Computed properties of MgZn4O5 (R3m)

The starting structure is that of ZnO (F-43m), with 1/5 of the Zn replaced by Mg in one ordered arrangement.

The DFT code relaxed the cell in PBE, with the DFT code's soft PAW datasets, plane waves to 420 eV, Gaussian smearing of 0.02 eV. A copy was also relaxed with the machine-learned potential MACE-MPA-0+D3(BJ) and r2SCAN.

Computing times, on virtual CPUs of a shared Intel Xeon (Granite Rapids) server
Method | k-points | One run
PBE | 9×9×9 | 99 s on 2 CPUs
r2SCAN | 9×9×9 | 92 s on 1 CPU
MACE-MPA-0+D3(BJ) | n/a | under 1 s on 1 CPU
One run is the wall time to compute the 10-atom cell from scratch, at fixed geometry with those k-points, plus any analysis of its bands, orbitals and charges, which differs between methods.

The crystal is trigonal (R3m). Its primitive cell in JSON:
{"lattice_angstrom": [[-3.2668, 0.0, 0.0], [1.6334, 2.8292, 0.0], [1.6334, -0.9431, -13.2972]], "species": ["O", "O", "O", "O", "O", "Mg", "Zn", "Zn", "Zn", "Zn"], "fractional": [[0.2988, 0.6494, 0.9482], [0.5011, 0.2505, 0.7516], [0.7005, 0.8502, 0.5507], [0.9002, 0.4501, 0.3503], [0.0999, 0.05, 0.1499], [0.1988, 0.5994, 0.7982], [0.9998, 0.9999, 0.9997], [0.4009, 0.2005, 0.6014], [0.6002, 0.8001, 0.4003], [0.7999, 0.3999, 0.1998]]}

Mg has 4 O at 1.99 Å; Zn has 4 O at 2.00 to 2.01 Å.

Property | Method and value
Formation energy (eV/atom) | PBE gives −1.652, MACE-MPA-0+D3(BJ) gives −1.822, r2SCAN gives −1.867
Bulk modulus (GPa) | PBE gives 126, MACE-MPA-0+D3(BJ) gives 136
Shear modulus (GPa) | PBE gives 42, MACE-MPA-0+D3(BJ) gives 41

At 0 K, PBE finds no imaginary vibration at the zone centre.